Hexagonal TiWAlC from first principles

TiWAlC was built from NbWAlC (P63mc; itself made from Nb2AlC by substitution) by replacing Nb by Ti.

VASP relaxed the cell in r2SCAN, with PBE PAW potentials (C, Al, Ti_sv, W_sv), a 520 eV cutoff, Gaussian smearing of 0.1 eV. A copy was also relaxed with the machine-learned potential PET-OMAD-S.

Computing times, on virtual CPUs of a shared server
Method | k-points | One run
r2SCAN (VASP) | 14×14×3 | not given
r2SCAN (GPAW) | 14×14×3 | 3.8 min on 4 CPUs
MS2 (VASP) | 14×14×3 | not given
PET-OMAD-S | n/a | under 1 s on 1 CPU
One run is the wall time to compute the 8-atom cell from scratch, at fixed geometry with those k-points, plus any analysis of its bands, orbitals and charges, which differs between methods.

The density of states is a broadened average over interpolated bands, and can be 20% or more from the value at the Fermi level itself. The formation energy's elemental references include diamond-cubic C. The k-mesh alone can make changes of about 3% in the density of states, so its trend here is hardly resolved.

The crystal is hexagonal (P63mc). Its primitive cell in fractional coordinates:
a, b, c = 3.004, 3.004, 13.637 Å; α, β, γ = 90°, 90°, 120°
C 0 0 0.0011
C 0 0 0.5011
Al 0.3333 0.6667 0.7511
Al 0.6667 0.3333 0.2511
Ti 0.3333 0.6667 0.0868
Ti 0.6667 0.3333 0.5868
W 0.6667 0.3333 0.911
W 0.3333 0.6667 0.411

Property | Method and value
Formation energy (eV/atom) | r2SCAN gives −0.527, PET-OMAD-S gives −0.514
Volume per atom (Å³) | r2SCAN gives 13.32, PET-OMAD-S gives 13.15
Bulk modulus (GPa) | PET-OMAD-S gives 171
Density of states within 0.4 eV of E_F (states/eV per atom) | r2SCAN gives 0.40

It has no band gap in r2SCAN, and the states at the Fermi level are mainly W d and Ti d.

At 0 K, PET-OMAD-S finds no imaginary vibration in a supercell of 32 atoms.